Crystal record: Ca2Li5Al2 (P4/mmm)

Ca2Li5Al2 was modelled from Ca2Ag5Al2 (P4/mmm) by replacing Ag by Li.

How was it computed?
The geometry is from r2SCAN (VASP, 520 eV cutoff) under symmetry constraints. Values from the machine-learned potential PET-OMAD-S follow a separate relaxation.

Computing times, on virtual CPUs of a shared Intel Xeon server
Method | k-points | One run
r2SCAN (VASP) | 6×6×3 | not given
r2SCAN (GPAW) | 6×6×3 | 3.5 min on 6 CPUs
rSCAN (VASP) | 6×6×3 | not given
HSE06 (VASP) | 8×8×4 | not given
PET-OMAD-S | n/a | under 1 s on 1 CPU
One run is the wall time to compute the 9-atom cell from scratch, at fixed geometry with those k-points, plus any analysis of its bands, orbitals and charges, which differs between methods. HSE06 (VASP) takes its exact exchange from every second k-point along each axis.

A machine-learned potential finds that this structure, once disturbed, distorts and gains at least 73 meV per atom. The density of states is a broadened average over interpolated bands, and can be 20% or more from the value at the Fermi level itself.

Where are the atoms?
The crystal is tetragonal (P4/mmm). Its primitive cell in POSCAR format:
Ca2Li5Al2
1.0
5.0223 0 0
0 5.0223 0
0 0 8.2462
Al Ca Li
2 2 5
Direct
0.5 0.5 0.3436
0.5 0.5 0.6564
0 0 0
0 0 0.5
0.5 0.5 0
0 0.5 0.2363
0 0.5 0.7637
0.5 0 0.2363
0.5 0 0.7637

What does the calculation predict?
Formation energy (eV/atom): r2SCAN gives −0.006, PET-OMAD-S gives 0.005
Volume per atom (Å³): r2SCAN gives 23.11, PET-OMAD-S gives 22.65
Bulk modulus (GPa): PET-OMAD-S gives 23
Density of states at E_F (states/eV per atom): r2SCAN gives 0.48
Highest phonon at Γ (cm⁻¹): PET-OMAD-S gives 415

It has no band gap in r2SCAN. It has none in HSE06 either.

What is known of its stability?
At 0 K, optPBE-vdW in the program VASP finds it unstable, with imaginary vibration at the zone centre (down to 73i cm⁻¹).